Ti3MoRh (Cmcm)

The starting structure is a calculated one from the Alexandria database (agm005812500).

How was it computed?
r2SCAN: meta-GGA DFT (our DFT code), gave the structure
HSE06: hybrid DFT (our DFT code), at the r2SCAN geometry
PBEsol: plane-wave DFT (our DFT code), relaxed for itself

Computing times, on virtual CPUs of a shared AMD EPYC server
Method | k-points | One run
r2SCAN (our DFT code) | 8×8×7 | 90 s on 1 CPU
r2SCAN (VASP) | 8×8×7 | not given
PBEsol (our DFT code) | 8×8×7 | 49 s on 1 CPU
TM (VASP) | 8×8×7 | not given
r2SCAN+SOC (our DFT code) | 8×8×7 | 1.7 min on 2 CPUs
HSE06 (our DFT code) | 8×8×7 | 47 s on 12 CPUs
HSE12s (our DFT code) | 8×8×7 | 65 s on 12 CPUs
One run is the wall time to compute the 10-atom cell from scratch, at fixed geometry with those k-points, plus any analysis of its bands, orbitals and charges, which differs between methods.

HSE06 tends to make a metal's bands too wide and its moments too large, so a GGA is often nearer to measurement. The density of states is a broadened average over interpolated bands, and can be 20% or more from the value at the Fermi level itself.

Where are the atoms?
The crystal is orthorhombic (Cmcm). Its primitive cell in extended XYZ format, in Å:
10
Lattice="2.2059 -7.8701 0 2.2059 7.8701 0 0 0 4.4377" pbc="T T T"
Ti 2.206 -6.976 3.328
Ti 2.206 6.976 1.109
Ti 2.206 -3.938 3.328
Ti 2.206 3.938 1.109
Ti 2.206 -0.918 3.328
Ti 2.206 0.918 1.109
Mo 2.206 5.52 3.328
Mo 2.206 -5.52 1.109
Rh 2.206 2.359 3.328
Rh 2.206 -2.359 1.109

What does the calculation predict?
Formation energy (eV/atom): r2SCAN gives −0.455, PBEsol gives −0.443
Volume per atom (Å³): r2SCAN gives 15.41, PBEsol gives 15.01
Bulk modulus (GPa): PBEsol gives 175
Density of states at E_F (states/eV per atom): r2SCAN gives 0.95, HSE06 gives 0.76, PBEsol gives 0.95
Shear modulus (GPa): PBEsol gives 75
Debye temperature from elasticity (K): PBEsol gives 425

It has no band gap in r2SCAN, and the states at the Fermi level are mainly Ti d. It has none in HSE06 or HSE12s either.

What is known of its stability?
At 0 K, PBEsol finds no imaginary vibration at the zone centre.